Relaxed structures: InSbGeTe4

One point defect at a time was put into InSbGeTe4: Ge vacancy; Sb vacancy; Sb-on-Te antisite (next to 3 Ge and 3 Sb). The perfect cell has 28 atoms. Its lattice was held, and the atoms relaxed.

InSbGeTe4 (R3m), relaxed in r2SCAN+rVV10 (VASP):
{"group": "R3m", "cell": {"a": 4.257, "c": 40.706}, "sites": [["Ge", "3a", 0, 0, 0.0004], ["In", "3a", 0, 0, 0.4237], ["Sb", "3a", 0, 0, 0.5768], ["Te", "3a", 0, 0, 0.1277], ["Te", "3a", 0, 0, 0.2937], ["Te", "3a", 0, 0, 0.7093], ["Te", "3a", 0, 0, 0.8684]]}

InSbGeTe4 (R3m), relaxed in rev-vdW-DF2 (VASP):
{"group": "R3m", "cell": {"a": 4.288, "c": 40.097}, "sites": [["Ge", "3a", 0, 0, 0.0004], ["In", "3a", 0, 0, 0.4253], ["Sb", "3a", 0, 0, 0.575], ["Te", "3a", 0, 0, 0.1306], ["Te", "3a", 0, 0, 0.2929], ["Te", "3a", 0, 0, 0.7102], ["Te", "3a", 0, 0, 0.8655]]}

InSbGeTe4 (R3m), relaxed in vdW-DF3-opt2 (Quantum ESPRESSO):
{"group": "R3m", "cell": {"a": 4.283, "c": 39.846}, "sites": [["Ge", "3a", 0, 0, 0.9995], ["In", "3a", 0, 0, 0.5745], ["Sb", "3a", 0, 0, 0.4254], ["Te", "3a", 0, 0, 0.1351], ["Te", "3a", 0, 0, 0.2896], ["Te", "3a", 0, 0, 0.707], ["Te", "3a", 0, 0, 0.8688]]}

A neutral Ge vacancy in InSbGeTe4 (R3m), 28-atom cell, relaxed in r2SCAN+rVV10 (VASP):
{"group": "R3m", "cell": {"a": 8.515, "c": 40.706}, "sites": [["Ge", "9b", 0.1681, 0.3361, 0.3326], ["In", "3a", 0, 0, 0.5827], ["In", "9b", 0.168, 0.3361, 0.9094], ["Sb", "3a", 0, 0, 0.4145], ["Sb", "9b", 0.1668, 0.3337, 0.7572], ["Te", "3a", 0, 0, 0.1327], ["Te", "3a", 0, 0, 0.2916], ["Te", "3a", 0, 0, 0.7064], ["Te", "3a", 0, 0, 0.8734], ["Te", "9b", 0.0009, 0.5005, 0.2919], ["Te", "9b", 0.0038, 0.5019, 0.7052], ["Te", "9b", 0.0076, 0.5038, 0.13], ["Te", "9b", 0.1701, 0.3401, 0.2067]]}

A neutral Ge vacancy in InSbGeTe4 (R3m), 28-atom cell, relaxed in rev-vdW-DF2 (VASP):
{"group": "R3m", "cell": {"a": 8.576, "c": 40.097}, "sites": [["Ge", "9b", 0.1669, 0.3338, 0.3328], ["In", "3a", 0, 0, 0.5819], ["In", "9b", 0.1672, 0.3344, 0.9076], ["Sb", "3a", 0, 0, 0.4162], ["Sb", "9b", 0.1671, 0.3342, 0.7593], ["Te", "3a", 0, 0, 0.1362], ["Te", "3a", 0, 0, 0.2904], ["Te", "3a", 0, 0, 0.7072], ["Te", "3a", 0, 0, 0.8693], ["Te", "9b", 0.0054, 0.5027, 0.7057], ["Te", "9b", 0.0085, 0.5042, 0.133], ["Te", "9b", 0.1678, 0.3355, 0.6243], ["Te", "9b", 0.1707, 0.3414, 0.2036]]}

A neutral Sb vacancy in InSbGeTe4 (R3m), 28-atom cell, spin-polarized, relaxed in r2SCAN+rVV10 (VASP):
{"group": "R3m", "cell": {"a": 8.515, "c": 40.706}, "sites": [["Ge", "3a", 0, 0, 0.5008], ["Ge", "9b", 0.0046, 0.5023, 0.5004], ["In", "3a", 0, 0, 0.0754], ["In", "9b", 0.0031, 0.5016, 0.0754], ["Sb", "9b", 0.0122, 0.5061, 0.9289], ["Te", "3a", 0, 0, 0.2064], ["Te", "3a", 0, 0, 0.3704], ["Te", "3a", 0, 0, 0.6348], ["Te", "3a", 0, 0, 0.7898], ["Te", "9b", 0.0011, 0.5006, 0.3708], ["Te", "9b", 0.0018, 0.5009, 0.7887], ["Te", "9b", 0.0124, 0.5062, 0.6312], ["Te", "9b", 0.1673, 0.3346, 0.5369]]}

A neutral Sb vacancy in InSbGeTe4 (R3m), 28-atom cell, spin-polarized, relaxed in rev-vdW-DF2 (VASP):
{"group": "R3m", "cell": {"a": 8.576, "c": 40.097}, "sites": [["Ge", "3a", 0, 0, 0.5018], ["Ge", "9b", 0.0071, 0.5036, 0.501], ["In", "3a", 0, 0, 0.0745], ["In", "9b", 0.0038, 0.5019, 0.0741], ["Sb", "9b", 0.0109, 0.5055, 0.9299], ["Te", "3a", 0, 0, 0.2071], ["Te", "3a", 0, 0, 0.3654], ["Te", "3a", 0, 0, 0.6368], ["Te", "3a", 0, 0, 0.7879], ["Te", "9b", 0.0013, 0.5006, 0.7868], ["Te", "9b", 0.0109, 0.5054, 0.6355], ["Te", "9b", 0.1667, 0.3334, 0.7004], ["Te", "9b", 0.1668, 0.3335, 0.5394]]}

A neutral Sb-on-Te antisite (next to 3 Ge and 3 Sb) in InSbGeTe4 (R3m), 28-atom cell, relaxed in r2SCAN+rVV10 (VASP):
{"group": "R3m", "cell": {"a": 8.515, "c": 40.706}, "sites": [["Ge", "3a", 0, 0, 0.4988], ["Ge", "9b", 0.1739, 0.3478, 0.8344], ["In", "3a", 0, 0, 0.0748], ["In", "9b", 0.1706, 0.3412, 0.4101], ["Sb", "3a", 0, 0, 0.2067], ["Sb", "3a", 0, 0, 0.923], ["Sb", "9b", 0.0026, 0.5013, 0.9224], ["Te", "3a", 0, 0, 0.3747], ["Te", "3a", 0, 0, 0.6315], ["Te", "3a", 0, 0, 0.7895], ["Te", "9b", 0.0001, 0.5, 0.2063], ["Te", "9b", 0.0027, 0.5014, 0.791], ["Te", "9b", 0.1667, 0.3334, 0.7047], ["Te", "9b", 0.1672, 0.3344, 0.9647]]}

A neutral Sb-on-Te antisite (next to 3 Ge and 3 Sb) in InSbGeTe4 (R3m), 28-atom cell, relaxed in rev-vdW-DF2 (VASP):
{"group": "R3m", "cell": {"a": 8.576, "c": 40.097}, "sites": [["Ge", "3a", 0, 0, 0.4989], ["Ge", "9b", 0.1727, 0.3454, 0.8343], ["In", "3a", 0, 0, 0.0734], ["In", "9b", 0.1696, 0.3393, 0.4085], ["Sb", "3a", 0, 0, 0.2073], ["Sb", "3a", 0, 0, 0.9251], ["Sb", "9b", 0.0032, 0.5016, 0.9244], ["Te", "3a", 0, 0, 0.3709], ["Te", "3a", 0, 0, 0.6345], ["Te", "3a", 0, 0, 0.7889], ["Te", "9b", 0.0007, 0.5003, 0.3683], ["Te", "9b", 0.0018, 0.5009, 0.7899], ["Te", "9b", 0.1668, 0.3336, 0.5404], ["Te", "9b", 0.1673, 0.3345, 0.9678]]}

A neutral Sb-on-Te antisite (next to 3 Ge and 3 Sb) in InSbGeTe4 (R3m), 28-atom cell, relaxed in vdW-DF3-opt2 (Quantum ESPRESSO):
{"group": "R3m", "cell": {"a": 8.565, "c": 39.846}, "sites": [["Ge", "3a", 0, 0, 0.5009], ["Ge", "9b", 0.0111, 0.5056, 0.4992], ["In", "3a", 0, 0, 0.9265], ["In", "9b", 0.0048, 0.5024, 0.925], ["Sb", "3a", 0, 0, 0.0744], ["Sb", "3a", 0, 0, 0.793], ["Sb", "9b", 0.1683, 0.3367, 0.4084], ["Te", "3a", 0, 0, 0.2112], ["Te", "3a", 0, 0, 0.3648], ["Te", "3a", 0, 0, 0.6301], ["Te", "9b", 0.0003, 0.5002, 0.7931], ["Te", "9b", 0.0011, 0.5005, 0.3647], ["Te", "9b", 0.1669, 0.3339, 0.9656], ["Te", "9b", 0.1674, 0.3348, 0.5438]]}
